Relaxed structures from a DFT study of C on O's site in Ga2O3 (C2/m); threefold (two tetrahedral Ga neighbors) O site, C relaxed off the site, like an interstitial beside a vacancy

They can include metastable forms, forms that only their symmetry keeps from distorting, and reference structures, such as a clean host or a free molecule. Many lattices were held, and may come from another functional.

A supercell with the defect (1 C, 36 Ga and 53 O atoms, charge +4), relaxed in r2SCAN:
90
Lattice="0 9.1397 0 7.5287 4.5699 -5.651 -10.8849 0 -5.6579" pbc="T T T"
O -3.555 6.112 -9.898
O -3.678 9.177 -9.913
O -3.642 12.18 -9.941
Ga -2.617 4.554 -9.607
Ga -2.626 7.675 -9.621
Ga -2.633 10.676 -9.612
O -5.931 4.605 -9.154
O 0.196 12.181 -9.19
O -5.939 7.604 -9.12
O 0.19 9.125 -9.102
O -6.037 10.681 -9.073
O 0.246 6.027 -8.999
O -2.185 4.555 -7.822
O -2.171 7.683 -7.845
O -1.956 10.785 -7.847
Ga -0.003 11.672 -7.511
Ga -5.495 4.606 -7.349
Ga -5.431 7.654 -7.339
Ga 0.682 9.039 -7.334
Ga -5.512 10.677 -7.306
Ga 0.687 6.034 -7.226
O -4.509 3.061 -7.087
O -4.463 6.113 -7.077
O 1.72 7.582 -7.074
O -4.436 9.197 -7.06
O 1.519 10.673 -7.078
Ga 3.998 4.477 -6.896
Ga -2.576 6.136 -6.756
Ga 3.605 7.687 -6.818
Ga -8.675 1.517 -6.699
Ga -2.543 9.188 -6.694
Ga 3.43 10.667 -6.686
Ga -2.683 3.105 -6.627
Ga -8.67 4.542 -6.626
Ga -8.611 7.618 -6.617
O -6.814 1.517 -5.974
O -6.787 4.565 -6.015
O 5.622 4.57 -6.004
O -0.735 6.108 -5.985
O 5.394 7.488 -6.008
O -6.753 7.629 -6.026
O -0.665 9.187 -6.017
O -0.704 3.102 -5.943
O 5.388 10.65 -5.924
C 1.836 5.25 -5.673
O 2.994 5.688 -5.466
O 3.433 12.201 -5.385
O -8.835 3.042 -5.284
O -2.798 4.604 -5.272
O -8.85 6.082 -5.281
O -2.733 7.629 -5.286
O -8.853 9.125 -5.302
O 3.391 9.108 -5.339
O -2.723 10.69 -5.312
Ga -0.989 4.564 -4.661
Ga -6.95 6.056 -4.672
Ga -0.883 7.717 -4.693
Ga -6.974 3.014 -4.561
O 1.233 4.688 -4.595
Ga -6.961 9.151 -4.61
Ga -0.798 10.693 -4.561
Ga 5.334 12.176 -4.552
Ga 5.496 6.11 -4.528
Ga 5.256 9.154 -4.546
O 1.036 7.67 -4.396
O -5.071 3.026 -4.278
O -5.091 6.088 -4.304
O 1.127 10.698 -4.274
O -5.078 9.136 -4.216
Ga -4.075 1.512 -4.03
Ga 2.232 2.996 -3.974
Ga -4.147 4.572 -3.987
Ga -4.119 7.598 -4.047
Ga 2.094 9.128 -3.995
O -1.136 3.092 -3.433
O -0.813 6.041 -3.395
O -1.197 9.161 -3.421
Ga 1.136 6.282 -3.244
O -3.574 7.53 -2.275
O -3.625 1.495 -2.229
O 2.549 3.075 -2.201
O -3.562 4.64 -2.239
O 2.53 6.057 -2.158
O 2.505 9.109 -2.204
Ga -0.549 9.108 -1.696
Ga -0.722 3.007 -1.64
Ga -0.836 6.017 -1.481
O 0.334 7.488 -1.502
O 0.318 1.528 -1.36
O 0.279 4.549 -1.397

A supercell with the defect (1 C, 64 Ga and 95 O atoms, charge +4), relaxed in r2SCAN:
160
Lattice="0 -12.1863 0 10.8849 0 5.6579 -2.7817 -6.0931 11.3065" pbc="T T T"
O -0.181 -10.661 1.4
O -0.321 -7.624 1.369
O -0.307 -4.522 1.428
O -0.256 -1.526 1.426
Ga 0.781 -12.204 1.696
Ga 0.755 -9.096 1.669
Ga 0.654 -6.079 1.665
Ga 0.749 -3.041 1.683
O 3.578 -1.535 2.125
O 3.538 -7.653 2.214
O 3.564 -4.589 2.234
O 3.643 -10.736 2.3
O 1.161 -6.045 3.436
O 1.163 -12.204 3.499
O 1.17 -9.104 3.455
O 1.427 -2.931 3.464
Ga 3.346 -2.079 3.798
Ga 4.024 -7.653 3.974
Ga 4.08 -4.689 4.004
Ga 4.061 -10.696 4.078
O 5.063 -9.135 4.238
O 4.89 -3.042 4.229
O 5.073 -6.176 4.28
Ga 7.358 -12.294 4.404
Ga 6.958 -9.073 4.481
Ga 0.758 -10.624 4.568
Ga 0.787 -7.567 4.576
Ga 6.972 -6.093 4.612
Ga 0.832 -4.56 4.643
Ga 6.851 -3.067 4.612
Ga 0.667 -13.666 4.695
O 8.98 -12.172 5.293
O 2.625 -10.66 5.309
O 8.752 -9.304 5.286
O 2.676 -7.581 5.259
O 8.833 -6.102 5.318
O 2.721 -4.552 5.311
O 8.826 -3.032 5.299
O 2.652 -13.655 5.354
C 5.205 -11.484 5.64
O 6.359 -11.044 5.854
O 6.812 -1.503 5.905
O 0.618 -9.153 6.022
O 6.806 -7.664 5.982
O 0.651 -6.071 6.007
O 6.755 -4.559 5.996
O 0.637 -3.027 6.008
O 0.545 -12.162 6.053
Ga 2.367 -12.195 6.635
Ga 2.48 -9.036 6.583
O 4.605 -12.063 6.709
Ga 8.651 -7.601 6.741
Ga 2.542 -6.066 6.709
Ga 8.661 -4.549 6.701
Ga 8.746 -1.551 6.696
Ga 8.865 -10.653 6.772
Ga 2.559 -3.031 6.751
O 4.41 -9.096 6.898
O -1.714 -13.745 7.029
O -1.72 -10.651 7.045
O 4.456 -6.105 7.02
O -1.7 -4.586 7.033
O 4.492 -2.996 7.021
O -1.688 -7.608 7.054
Ga -0.707 -15.255 7.34
Ga 5.618 -13.759 7.316
Ga -0.718 -9.139 7.34
Ga 5.473 -7.63 7.292
Ga -0.677 -6.093 7.323
Ga 5.429 -4.573 7.322
Ga -0.802 -12.196 7.37
O 8.329 -12.172 7.797
O 8.32 -9.165 7.844
O 2.156 -7.609 7.834
O 2.264 -13.654 7.859
O 2.535 -10.707 7.889
O 8.302 -6.069 7.874
O 2.207 -4.55 7.876
O 8.246 -3.019 7.852
Ga 4.485 -10.466 8.076
O -0.173 -15.23 9.099
O 5.909 -13.67 9.092
O -0.21 -12.189 9.107
O 5.901 -10.672 9.148
O -0.163 -9.201 9.096
O 5.902 -7.655 9.082
O -0.209 -6.1 9.104
O 5.915 -4.567 9.09
Ga 8.739 -12.169 9.61
Ga 8.778 -9.116 9.64
Ga 2.669 -7.64 9.592
Ga 8.731 -3.049 9.631
Ga 2.658 -13.714 9.66
Ga 8.801 -6.053 9.652
Ga 2.675 -4.585 9.657
O 3.68 -12.156 9.838
Ga 2.521 -10.713 9.801
O 3.677 -9.234 9.763
O -2.434 -16.734 9.944
O 3.654 -15.233 9.93
O 9.73 -13.708 9.888
O 9.757 -10.658 9.893
O -2.435 -7.674 9.943
O 9.774 -7.594 9.924
O 3.656 -6.124 9.933
O 9.818 -4.516 9.902
Ga -0.524 -7.649 10.241
Ga 5.579 -6.103 10.228
Ga -0.531 -16.753 10.262
Ga 5.556 -15.243 10.254
Ga -0.573 -13.726 10.269
Ga 5.588 -12.194 10.338
Ga -0.653 -10.688 10.275
Ga 5.624 -9.124 10.346
O 1.356 -7.66 10.918
O 1.348 -16.765 10.984
O 7.424 -15.239 10.956
O 1.326 -13.697 10.958
O 7.455 -12.184 10.961
O 1.227 -10.706 11.012
O 7.473 -9.135 10.973
O 7.453 -6.093 10.957
O 5.385 -13.71 11.647
O 5.392 -7.628 11.646
O 5.388 -4.593 11.648
O -0.695 -15.248 11.677
O -0.784 -12.213 11.671
O 5.393 -10.664 11.7
O -0.738 -9.161 11.656
O -0.703 -6.106 11.662
Ga 1.144 -9.177 12.316
Ga 1.165 -6.094 12.328
Ga 1.165 -15.26 12.383
Ga 7.267 -13.738 12.376
Ga 1.095 -12.228 12.393
Ga 7.274 -10.665 12.396
Ga 7.295 -7.612 12.377
Ga 7.271 -4.587 12.359
O 3.036 -12.194 12.64
O 3.053 -9.189 12.567
O 3.064 -15.237 12.7
O 3.044 -6.117 12.724
Ga 4.042 -16.773 12.915
Ga 4.045 -13.701 12.945
Ga 4.008 -7.661 12.887
Ga 4.04 -10.688 12.989
O 6.883 -15.266 13.529
O 6.924 -12.208 13.523
O 6.91 -9.13 13.528
O 6.905 -6.103 13.556
O 4.424 -16.806 14.736
O 4.587 -13.678 14.707
O 4.46 -7.699 14.675
O 4.464 -10.653 14.766
Ga 7.379 -15.269 15.299
Ga 7.38 -12.227 15.303
Ga 7.38 -9.157 15.301
Ga 7.586 -6.109 15.266
O 8.378 -13.751 15.599
O 8.356 -10.691 15.596

A supercell with the defect (1 C, 36 Ga and 53 O atoms, charge +4), relaxed in HSE06:
90
Lattice="0 9.1259 0 7.529 4.563 -5.6313 -10.8985 0 -5.6559" pbc="T T T"
O -3.551 6.097 -9.892
O -3.674 9.156 -9.898
O -3.648 12.154 -9.932
Ga -2.629 4.537 -9.599
Ga -2.631 7.658 -9.61
Ga -2.642 10.656 -9.607
O 0.207 12.151 -9.168
O -5.908 4.596 -9.146
O -5.918 7.586 -9.109
O 0.208 9.1 -9.08
O -6.01 10.651 -9.051
O 0.259 6.009 -8.975
O -2.208 4.543 -7.817
O -2.192 7.663 -7.837
O -1.968 10.761 -7.847
Ga -0.004 11.642 -7.499
Ga -5.49 4.591 -7.343
Ga -5.426 7.634 -7.329
Ga 0.693 9.014 -7.316
Ga -5.506 10.651 -7.288
Ga 0.677 6.025 -7.206
O -4.513 3.049 -7.071
O -4.467 6.095 -7.067
O 1.508 10.648 -7.057
O 1.723 7.56 -7.047
O -4.439 9.173 -7.044
Ga 4.036 4.507 -6.925
Ga -2.582 6.119 -6.752
Ga 3.612 7.689 -6.822
Ga -8.679 1.501 -6.7
Ga -2.546 9.166 -6.692
Ga 3.425 10.66 -6.662
Ga -2.688 3.092 -6.626
Ga -8.674 4.522 -6.63
Ga -8.61 7.594 -6.624
O -6.821 1.504 -5.977
O -6.794 4.557 -6.028
O 5.63 4.55 -6.011
O -0.748 6.092 -5.978
O 5.395 7.457 -6.007
O -6.76 7.609 -6.038
O -0.67 9.16 -6.018
O -0.715 3.088 -5.947
O 5.402 10.615 -5.92
C 1.815 5.194 -5.684
O 2.993 5.575 -5.512
O -8.833 3.03 -5.276
O -2.801 4.582 -5.257
O -8.851 6.064 -5.28
O -2.737 7.609 -5.265
O -8.854 9.097 -5.297
O 3.4 9.08 -5.32
O -2.726 10.665 -5.31
O 3.452 12.126 -5.331
Ga -1.001 4.541 -4.651
Ga -6.954 6.036 -4.674
Ga -0.89 7.698 -4.69
Ga -6.981 3 -4.557
O 1.228 4.654 -4.61
Ga -6.967 9.128 -4.605
Ga -0.801 10.665 -4.553
Ga 5.522 6.097 -4.514
Ga 5.267 9.137 -4.527
Ga 5.333 12.145 -4.539
O 1.03 7.648 -4.391
O -5.079 3.024 -4.286
O -5.095 6.08 -4.313
O 1.123 10.661 -4.267
O -5.081 9.124 -4.229
Ga -4.09 1.513 -4.052
Ga 2.232 2.959 -3.965
Ga -4.163 4.567 -3.995
Ga -4.134 7.587 -4.047
Ga 2.091 9.098 -3.998
O -1.115 3.074 -3.429
O -0.796 6.009 -3.383
O -1.184 9.134 -3.413
Ga 1.134 6.265 -3.255
O -3.613 1.52 -2.266
O -3.628 7.543 -2.268
O 2.538 3.054 -2.201
O -3.594 4.648 -2.249
O 2.508 6.032 -2.167
O 2.494 9.082 -2.211
Ga -0.525 9.077 -1.698
Ga -0.709 2.983 -1.639
Ga -0.808 5.989 -1.466
O 0.341 7.464 -1.5
O 0.326 1.51 -1.359
O 0.282 4.518 -1.38

A supercell with the defect (1 C, 36 Ga and 53 O atoms, charge +4), relaxed in PBEsol:
90
Lattice="0 9.148 0 7.5225 4.574 -5.6366 -10.8866 0 -5.6577" pbc="T T T"
O -3.552 6.107 -9.893
O -3.678 9.178 -9.908
O -3.641 12.181 -9.941
Ga -2.62 4.546 -9.599
Ga -2.631 7.674 -9.616
Ga -2.635 10.677 -9.606
O -5.937 4.603 -9.152
O 0.186 12.179 -9.185
O -5.943 7.601 -9.115
O 0.177 9.12 -9.094
O -6.049 10.684 -9.068
O 0.24 6.02 -8.984
O -2.177 4.545 -7.818
O -2.165 7.68 -7.844
O -1.955 10.782 -7.844
Ga 0.001 11.678 -7.505
Ga -5.488 4.602 -7.35
Ga -5.421 7.652 -7.338
Ga 0.684 9.037 -7.33
Ga -5.51 10.678 -7.305
Ga 0.701 6.022 -7.215
O -4.508 3.055 -7.093
O -4.459 6.108 -7.078
O 1.722 7.581 -7.074
O -4.436 9.197 -7.058
O 1.517 10.672 -7.074
Ga 4.009 4.471 -6.904
Ga -2.57 6.13 -6.76
Ga 3.604 7.682 -6.812
Ga -8.672 1.509 -6.706
Ga -2.542 9.185 -6.697
Ga 3.427 10.666 -6.681
Ga -2.686 3.096 -6.625
Ga -8.665 4.538 -6.634
Ga -8.6 7.614 -6.621
O -6.812 1.507 -5.974
O -6.782 4.559 -6.019
O 5.625 4.563 -5.998
O -0.735 6.104 -5.982
O 5.393 7.484 -5.999
O -6.745 7.625 -6.028
O -0.665 9.186 -6.015
O -0.704 3.091 -5.94
O 5.385 10.649 -5.913
C 1.839 5.252 -5.667
O 3 5.69 -5.461
O 3.434 12.206 -5.383
O -8.831 3.034 -5.29
O -2.797 4.598 -5.272
O -8.846 6.077 -5.289
O -2.734 7.626 -5.289
O -8.848 9.123 -5.307
O 3.39 9.106 -5.333
O -2.725 10.687 -5.314
Ga -0.988 4.558 -4.657
Ga -6.945 6.047 -4.673
Ga -0.884 7.715 -4.693
Ga -6.973 3.003 -4.557
O 1.233 4.679 -4.604
Ga -6.958 9.15 -4.608
Ga -0.798 10.693 -4.559
Ga 5.501 6.107 -4.519
Ga 5.254 9.153 -4.534
Ga 5.335 12.18 -4.543
O 1.04 7.667 -4.407
O -5.068 3.017 -4.287
O -5.086 6.08 -4.305
O 1.129 10.701 -4.273
O -5.077 9.131 -4.21
Ga -4.119 7.592 -4.052
Ga -4.078 1.501 -4.036
Ga 2.239 2.986 -3.972
Ga -4.146 4.562 -3.987
Ga 2.088 9.129 -3.994
O -1.142 3.083 -3.435
O -0.809 6.037 -3.392
O -1.203 9.16 -3.422
Ga 1.137 6.294 -3.237
O -3.56 7.521 -2.284
O -3.615 1.487 -2.239
O 2.562 3.067 -2.202
O -3.549 4.633 -2.243
O 2.539 6.052 -2.167
O 2.51 9.106 -2.207
Ga -0.536 9.104 -1.704
Ga -0.716 2.998 -1.646
Ga -0.827 6.008 -1.474
O 0.34 7.483 -1.509
O 0.322 1.519 -1.365
O 0.284 4.538 -1.4
